Relaxed structures: HfZrO4

In HfZrO4, every Hf atom was replaced by Ti or Sn. Each began in the structure of HfZrO4, and the atoms and the lattice relaxed within its symmetry.

ZrSnO4 (Pc), relaxed in PBEsol (GPAW) (doubtful):
{"group": "Pc", "cell": {"a": 5.137, "b": 5.027, "c": 5.451, "beta": 95.16}, "sites": [["O", "2a", 0.1168, 0.052, 0.1222], ["O", "2a", 0.4936, 0.4666, 0.7094], ["O", "2a", 0.6217, 0.0472, 0.3432], ["O", "2a", 0.9803, 0.4679, 0.3522], ["Sn", "2a", 0.2948, 0.2365, 0.4375], ["Zr", "2a", 0.7667, 0.2752, 0.0355]]}

ZrTiO4 (Pc), held on the lattice of HfZrO4, relaxed in PBEsol (GPAW):
{"group": "Pc", "cell": {"a": 5.053, "b": 5.032, "c": 5.238, "beta": 90.2}, "sites": [["O", "2a", 0.0005, 0.4574, 0.8419], ["O", "2a", 0.3972, 0.0591, 0.847], ["O", "2a", 0.4995, 0.457, 0.1974], ["O", "2a", 0.8852, 0.0221, 0.6284], ["Ti", "2a", 0.7116, 0.2418, 0.9568], ["Zr", "2a", 0.2319, 0.2703, 0.5285]]}

ZrTiO4 (Pc), held on the lattice of HfZrO4, relaxed in PBE (VASP):
{"group": "Pc", "cell": {"a": 5.104, "b": 5.074, "c": 5.293, "beta": 90.2}, "sites": [["O", "2a", 0.0015, 0.4551, 0.8463], ["O", "2a", 0.3975, 0.0578, 0.8475], ["O", "2a", 0.5017, 0.4588, 0.1927], ["O", "2a", 0.8837, 0.0203, 0.6265], ["Ti", "2a", 0.7108, 0.2415, 0.9569], ["Zr", "2a", 0.2308, 0.2695, 0.5302]]}
